Relaxed structures from a DFT study of W on Mo's site in MoTe2 (P63/mmc)

They can include metastable forms and reference structures, such as a clean host or a free molecule. Learned potentials proposed many of the starting structures, and made any amorphous part.

A periodic cell (Mo17Te36W), relaxed in r2SCAN+rVV10:
54
Lattice="10.6266 0 0 5.3133 9.2029 0 0 0 14.1809" pbc="T T T"
Te 7.086 4.079 1.748
Te 12.396 7.143 1.748
Te 1.773 1.005 1.75
Te 5.314 1.01 1.753
Te 8.854 1.01 1.754
Te 3.546 4.078 1.752
Te 10.629 4.079 1.761
Te 5.311 7.139 1.752
Te 8.854 7.143 1.751
Mo 3.539 2.028 3.544
Mo 7.076 2.034 3.544
W 10.625 2.033 3.539
Mo 5.312 5.091 3.546
Mo 8.846 5.1 3.548
Mo 12.399 5.102 3.548
Mo 7.079 8.156 3.544
Mo 10.622 8.157 3.545
Mo 14.157 8.155 3.544
Te 1.769 1.007 5.334
Te 5.314 1.01 5.336
Te 8.858 1.012 5.329
Te 3.547 4.077 5.34
Te 7.085 4.078 5.344
Te 10.63 4.088 5.344
Te 5.31 7.14 5.338
Te 8.853 7.146 5.341
Te 12.398 7.145 5.344
Te 3.54 2.029 8.842
Te 7.082 2.03 8.842
Te 10.624 2.03 8.841
Te 5.31 5.097 8.842
Te 8.853 5.097 8.843
Te 12.396 5.097 8.843
Te 7.081 8.165 8.843
Te 10.624 8.165 8.843
Te 14.167 8.165 8.843
Mo 1.773 1.013 10.635
Mo 5.316 1.012 10.636
Mo 8.859 1.013 10.636
Mo 3.546 4.079 10.636
Mo 7.086 4.08 10.636
Mo 10.629 4.079 10.636
Mo 5.316 7.147 10.636
Mo 8.858 7.148 10.636
Mo 12.4 7.148 10.636
Te 3.539 2.029 12.429
Te 7.082 2.029 12.429
Te 10.624 2.03 12.43
Te 5.31 5.096 12.43
Te 8.853 5.096 12.428
Te 12.396 5.096 12.428
Te 7.081 8.165 12.429
Te 10.624 8.165 12.429
Te 14.167 8.165 12.429

A periodic cell (Mo37Te76W), relaxed in r2SCAN+rVV10:
114
Lattice="-12.3977 -9.2029 0 -14.1688 6.1353 0 -7.0844 0 -14.1809" pbc="T T T"
Te -17.714 -8.179 -12.431
Te -26.571 -5.111 -12.434
Te -23.029 -5.11 -12.436
Te -19.484 -5.112 -12.432
Te -15.939 -5.111 -12.435
Te -28.341 -2.043 -12.434
Te -24.799 -2.044 -12.434
Te -21.257 -2.047 -12.435
Te -17.711 -2.046 -12.436
Te -14.169 -2.044 -12.434
Te -10.625 -2.043 -12.436
Te -26.567 1.025 -12.434
Te -23.026 1.022 -12.436
Te -19.484 1.021 -12.435
Te -15.941 1.023 -12.434
Te -12.398 1.025 -12.434
Te -8.856 1.026 -12.429
Te -21.256 4.088 -12.436
Te -17.714 4.089 -12.435
W -19.48 -7.157 -10.633
Mo -15.938 -7.154 -10.635
Mo -28.34 -4.088 -10.636
Mo -24.797 -4.088 -10.636
Mo -21.258 -4.089 -10.635
Mo -17.708 -4.088 -10.636
Mo -14.167 -4.088 -10.635
Mo -26.569 -1.02 -10.636
Mo -23.025 -1.022 -10.637
Mo -19.482 -1.024 -10.637
Mo -15.94 -1.022 -10.636
Mo -12.395 -1.021 -10.636
Mo -8.853 -1.025 -10.635
Mo -24.794 2.049 -10.636
Mo -21.253 2.044 -10.636
Mo -17.712 2.046 -10.636
Mo -14.168 2.046 -10.636
Mo -10.63 2.051 -10.634
Mo -19.484 5.111 -10.636
Te -17.712 -8.18 -8.838
Te -23.029 -5.11 -8.835
Te -19.484 -5.112 -8.841
Te -15.939 -5.111 -8.836
Te -12.396 -5.11 -8.838
Te -28.34 -2.043 -8.837
Te -24.799 -2.043 -8.838
Te -21.257 -2.045 -8.838
Te -17.712 -2.045 -8.838
Te -14.169 -2.044 -8.837
Te -10.626 -2.043 -8.836
Te -23.025 1.022 -8.838
Te -19.483 1.019 -8.838
Te -15.941 1.023 -8.838
Te -12.398 1.023 -8.836
Te -8.856 1.024 -8.839
Te -21.254 4.088 -8.836
Te -17.714 4.09 -8.837
Te -14.172 4.091 -8.838
Te -19.482 -7.157 -5.344
Te -15.939 -7.156 -5.344
Te -12.398 -7.158 -5.343
Te -24.796 -4.09 -5.344
Te -21.254 -4.088 -5.344
Te -17.71 -4.089 -5.343
Te -14.168 -4.088 -5.343
Te -10.626 -4.09 -5.343
Te -23.025 -1.022 -5.343
Te -19.481 -1.021 -5.344
Te -15.939 -1.022 -5.343
Te -12.396 -1.023 -5.343
Te -8.854 -1.022 -5.343
Te -5.312 -1.022 -5.344
Te -21.254 2.045 -5.343
Te -17.711 2.046 -5.344
Te -14.168 2.046 -5.344
Te -10.625 2.045 -5.345
Te -15.94 5.113 -5.343
Mo -14.17 -8.18 -3.545
Mo -23.025 -5.113 -3.546
Mo -19.483 -5.112 -3.546
Mo -15.94 -5.112 -3.545
Mo -12.398 -5.113 -3.545
Mo -8.857 -5.113 -3.544
Mo -24.797 -2.046 -3.545
Mo -21.254 -2.044 -3.545
Mo -17.712 -2.044 -3.545
Mo -14.169 -2.044 -3.544
Mo -10.626 -2.046 -3.544
Mo -7.084 -2.046 -3.545
Mo -19.482 1.023 -3.546
Mo -15.941 1.023 -3.545
Mo -12.398 1.022 -3.546
Mo -8.856 1.022 -3.545
Mo -5.314 1.023 -3.545
Mo -17.712 4.09 -3.545
Mo -14.17 4.09 -3.545
Te -15.94 -7.155 -1.746
Te -12.397 -7.157 -1.746
Te -24.795 -4.091 -1.747
Te -21.253 -4.09 -1.748
Te -17.711 -4.089 -1.746
Te -14.167 -4.089 -1.745
Te -10.625 -4.09 -1.745
Te -7.082 -4.091 -1.746
Te -23.025 -1.023 -1.746
Te -19.482 -1.021 -1.747
Te -15.94 -1.021 -1.745
Te -12.396 -1.022 -1.746
Te -8.853 -1.022 -1.747
Te -5.312 -1.021 -1.747
Te -17.71 2.046 -1.747
Te -14.167 2.045 -1.747
Te -10.626 2.045 -1.747
Te -7.083 2.046 -1.747
Te -15.939 5.114 -1.747

A periodic cell (Mo17Te36W), relaxed in HSE06:
54
Lattice="10.6266 0 0 5.3133 9.2029 0 0 0 14.1809" pbc="T T T"
Te 1.775 1.006 1.77
Te 5.313 1.01 1.775
Te 8.851 1.008 1.774
Te 3.543 4.077 1.774
Te 7.083 4.078 1.771
Te 10.627 4.085 1.769
Te 5.312 7.142 1.774
Te 8.853 7.144 1.775
Te 12.397 7.144 1.771
Mo 3.541 2.028 3.546
Mo 7.076 2.032 3.546
W 10.625 2.029 3.547
Mo 5.311 5.093 3.545
Mo 8.846 5.096 3.545
Mo 12.398 5.1 3.545
Mo 7.078 8.16 3.545
Mo 10.623 8.161 3.545
Mo 14.162 8.157 3.545
Te 1.776 1.005 5.322
Te 5.313 1.009 5.316
Te 8.851 1.006 5.318
Te 3.544 4.077 5.316
Te 7.083 4.077 5.319
Te 10.627 4.083 5.318
Te 5.312 7.141 5.317
Te 8.854 7.143 5.315
Te 12.397 7.144 5.318
Te 3.54 2.03 8.865
Te 7.083 2.03 8.865
Te 10.625 2.03 8.864
Te 5.311 5.098 8.864
Te 8.853 5.098 8.865
Te 12.396 5.098 8.865
Te 7.082 8.166 8.865
Te 10.625 8.166 8.865
Te 14.167 8.166 8.865
Mo 1.773 1.012 10.636
Mo 5.315 1.011 10.636
Mo 8.858 1.012 10.636
Mo 3.545 4.079 10.636
Mo 7.086 4.079 10.636
Mo 10.629 4.079 10.636
Mo 5.315 7.146 10.636
Mo 8.858 7.147 10.636
Mo 12.4 7.147 10.636
Te 3.54 2.03 12.407
Te 7.083 2.03 12.406
Te 10.625 2.03 12.407
Te 5.311 5.097 12.407
Te 8.854 5.098 12.406
Te 12.396 5.097 12.406
Te 7.082 8.165 12.406
Te 10.625 8.165 12.407
Te 14.167 8.165 12.407

A periodic cell (Mo17Te36W), relaxed in DD-RSH-CAM:
54
Lattice="10.6266 0 0 5.3133 9.2029 0 0 0 14.1809" pbc="T T T"
Te 1.777 1.006 1.764
Te 5.313 1.01 1.771
Te 8.85 1.007 1.768
Te 3.543 4.077 1.77
Te 7.083 4.078 1.767
Te 10.627 4.087 1.763
Te 5.312 7.142 1.77
Te 8.854 7.144 1.771
Te 12.398 7.144 1.767
Mo 3.54 2.028 3.546
Mo 7.076 2.032 3.546
W 10.625 2.029 3.547
Mo 5.311 5.093 3.545
Mo 8.847 5.096 3.545
Mo 12.397 5.1 3.545
Mo 7.079 8.16 3.545
Mo 10.623 8.161 3.545
Mo 14.162 8.157 3.545
Te 1.778 1.004 5.328
Te 5.313 1.009 5.32
Te 8.85 1.006 5.324
Te 3.544 4.077 5.32
Te 7.083 4.077 5.323
Te 10.627 4.085 5.324
Te 5.312 7.142 5.321
Te 8.854 7.144 5.319
Te 12.398 7.144 5.322
Te 3.54 2.03 8.861
Te 7.082 2.03 8.861
Te 10.624 2.03 8.86
Te 5.311 5.098 8.86
Te 8.853 5.098 8.861
Te 12.396 5.098 8.861
Te 7.082 8.165 8.861
Te 10.624 8.166 8.861
Te 14.167 8.166 8.861
Mo 1.773 1.012 10.636
Mo 5.315 1.011 10.636
Mo 8.858 1.012 10.636
Mo 3.545 4.079 10.636
Mo 7.086 4.079 10.636
Mo 10.629 4.079 10.636
Mo 5.315 7.146 10.636
Mo 8.858 7.147 10.636
Mo 12.4 7.147 10.636
Te 3.54 2.03 12.411
Te 7.083 2.03 12.411
Te 10.625 2.03 12.412
Te 5.311 5.097 12.411
Te 8.854 5.097 12.41
Te 12.396 5.097 12.41
Te 7.082 8.165 12.41
Te 10.625 8.165 12.411
Te 14.167 8.165 12.411
